Relaxed structures: Mg2GeO4

One point defect at a time was put into Mg2GeO4: Mg vacancy (site 1 of 2); Mg vacancy (site 2 of 2). The perfect cell has 42 atoms. Its lattice was held, and the atoms relaxed.

Mg2GeO4 (R-3), relaxed in PBEsol:
{"group": "R-3", "cell": {"a": 14.262, "c": 9.607}, "sites": [["Ge", "18f", 0.0212, 0.8063, 0.7496], ["Mg", "18f", 0.0222, 0.8118, 0.0847], ["Mg", "18f", 0.0264, 0.8081, 0.4179], ["O", "18f", 0.0039, 0.6614, 0.417], ["O", "18f", 0.0825, 0.8776, 0.9034], ["O", "18f", 0.0902, 0.8783, 0.598], ["O", "18f", 0.1038, 0.8874, 0.2517]]}

A neutral Mg vacancy (site 1 of 2) in Mg2GeO4 (R-3), 42-atom cell, spin-polarized, relaxed in r2SCAN:
41
Lattice="7.1139 4.1072 3.1925 -7.1139 4.1072 3.1925 0 -8.2144 3.1925" pbc="T T T"
Ge -1.216 -2.69 2.418
O -2.228 -1.248 2.399
Ge 2.966 0.379 2.446
Ge -1.701 2.415 2.392
O 0.035 2.701 2.385
O 2.596 -1.339 2.534
O -0.221 -2.65 3.864
Mg 1.739 -2.405 3.898
O -4.744 -0.375 3.922
O 2.377 1.205 3.887
O -2.096 1.54 3.857
O 2.387 4.203 3.944
Mg 1.171 -5.593 4.008
O 2.506 -4.199 3.955
Mg -2.781 -0.265 3.991
Mg 1.114 2.738 4.006
Mg 4.271 3.816 4.002
O -2.107 -6.697 4.142
O 6.874 1.304 4.169
O -4.794 5.164 4.166
O 1.971 6.728 5.345
O 4.88 -5.068 5.453
O -6.923 -1.573 5.497
O -2.43 -4.21 5.592
Mg -1.196 -2.701 5.574
Mg 5.357 -1.778 5.608
O 2.141 -1.542 5.637
O 4.776 0.069 5.65
Mg 2.842 0.297 5.578
Mg -1.899 2.464 5.569
O -2.402 4.351 5.602
Mg -0.997 5.716 5.591
Mg -4.344 -3.904 5.663
O -2.313 -1.072 5.719
O 0.112 2.604 5.715
O -0.045 -2.739 7.112
Ge 1.688 -2.407 7.112
Ge -2.868 -0.248 7.172
O 2.205 1.235 7.206
O -2.279 1.414 7.164
Ge 1.036 2.575 7.182

A neutral Mg vacancy (site 1 of 2) in Mg2GeO4 (R-3), 42-atom cell, spin-polarized, relaxed in PBEsol:
41
Lattice="7.1309 4.117 3.2022 -7.1309 4.117 3.2022 0 -8.234 3.2022" pbc="T T T"
Ge -1.218 -2.723 2.418
O -2.233 -1.274 2.419
Ge -1.704 2.381 2.413
O 0.033 2.696 2.404
Ge 3.03 0.44 2.478
O 2.772 -1.301 2.614
O -0.197 -2.686 3.859
Mg 1.777 -2.4 3.866
O -4.775 -0.364 3.921
O 2.429 1.289 3.912
O -2.121 1.522 3.886
Mg 1.175 -5.598 4.029
O 2.528 -4.208 3.99
Mg -2.838 -0.291 4.011
Mg 1.092 2.802 4.049
Mg 4.281 3.792 4.022
O 2.408 4.251 3.982
O -2.105 -6.748 4.162
O 6.887 1.271 4.173
O -4.8 5.178 4.198
O 4.944 -5.059 5.474
O -6.934 -1.583 5.531
O -2.481 -4.269 5.603
Mg -1.227 -2.76 5.552
Mg 5.384 -1.808 5.637
O 2.141 -1.53 5.62
Mg 2.844 0.316 5.594
Mg -1.962 2.502 5.592
O -2.336 4.455 5.582
Mg -0.879 5.8 5.583
Mg -4.397 -3.937 5.702
O -2.317 -1.108 5.737
O 4.778 0.044 5.68
O 0.083 2.599 5.748
O -0.055 -2.852 7.067
Ge 1.659 -2.4 7.081
Ge -2.854 -0.263 7.192
O 2.165 1.181 7.245
O -2.267 1.409 7.188
Ge 1.048 2.602 7.21
O 1.715 -1.392 8.502

A neutral Mg vacancy (site 2 of 2) in Mg2GeO4 (R-3), 42-atom cell, relaxed in r2SCAN:
41
Lattice="7.1139 4.1072 3.1925 -7.1139 4.1072 3.1925 0 -8.2144 3.1925" pbc="T T T"
O -0.007 -5.644 2.244
Ge -1.223 -2.748 2.384
Ge 3.02 0.582 2.377
O -0.059 2.761 2.437
O -2.181 -1.269 2.501
Ge -1.794 2.398 2.457
O -0.229 -3.052 3.802
Mg 0.647 -4.838 3.897
O 2.317 1.123 3.865
O -2.22 1.521 3.929
Mg -2.896 -0.347 4.044
Mg 1.121 2.713 3.99
Mg 4.418 3.755 4.05
O 2.502 4.063 3.98
Mg -5.403 1.74 4.057
O -2.106 -6.723 4.196
O 2.666 -4.955 4.161
O -4.854 -0.149 4.244
O 6.896 1.512 4.157
O -4.874 3.519 4.594
O 2.006 6.502 5.442
O 5.077 -5.118 5.48
Mg -1.125 -2.841 5.535
O 4.693 0.112 5.463
Mg -0.907 5.582 5.542
O -2.526 -4.223 5.64
Mg 4.951 -1.784 5.609
Mg 2.771 0.284 5.636
Mg -1.752 2.427 5.62
O -2.401 4.294 5.629
O -2.159 -1.149 5.696
Mg -4.482 -3.985 5.775
O 2.621 -1.638 5.825
O 0.214 2.665 5.753
O 0.087 -2.79 7.045
Ge 1.851 -2.518 7.096
O -2.468 1.327 7.086
Ge -2.652 -0.392 7.173
O -4.511 -2.326 7.33
O 2.118 1.152 7.293
Ge 1.115 2.604 7.284

A neutral Mg vacancy (site 2 of 2) in Mg2GeO4 (R-3), 42-atom cell, relaxed in PBEsol:
41
Lattice="7.1309 4.117 3.2022 -7.1309 4.117 3.2022 0 -8.234 3.2022" pbc="T T T"
O -0.022 -5.658 2.246
Ge -1.222 -2.76 2.39
Ge 3.035 0.591 2.389
O -0.066 2.78 2.443
O -2.189 -1.277 2.51
Ge -1.807 2.399 2.464
O -0.221 -3.058 3.813
Mg 0.64 -4.855 3.901
O 2.321 1.14 3.881
O -2.233 1.516 3.942
Mg 1.118 2.738 3.999
O 2.517 4.076 3.993
Mg -2.908 -0.36 4.058
Mg -5.408 1.748 4.076
Mg 4.434 3.752 4.06
O -2.106 -6.749 4.206
O 2.665 -4.981 4.17
O 6.92 1.526 4.169
O -4.867 -0.144 4.265
O -4.877 3.535 4.604
O 5.09 -5.143 5.496
O 4.702 0.11 5.47
O 2.003 6.53 5.466
Mg -1.119 -2.862 5.552
Mg 4.94 -1.793 5.627
Mg -1.763 2.427 5.636
Mg -0.896 5.587 5.557
O -2.538 -4.232 5.653
O -2.156 -1.163 5.71
Mg 2.779 0.303 5.657
O -2.397 4.302 5.654
Mg -4.493 -3.982 5.797
O 2.646 -1.63 5.847
O 0.207 2.679 5.765
O 0.098 -2.804 7.065
Ge 1.868 -2.515 7.122
O -2.482 1.324 7.107
Ge -2.658 -0.403 7.192
O 2.124 1.163 7.317
Ge 1.109 2.617 7.305
O -4.53 -2.337 7.35
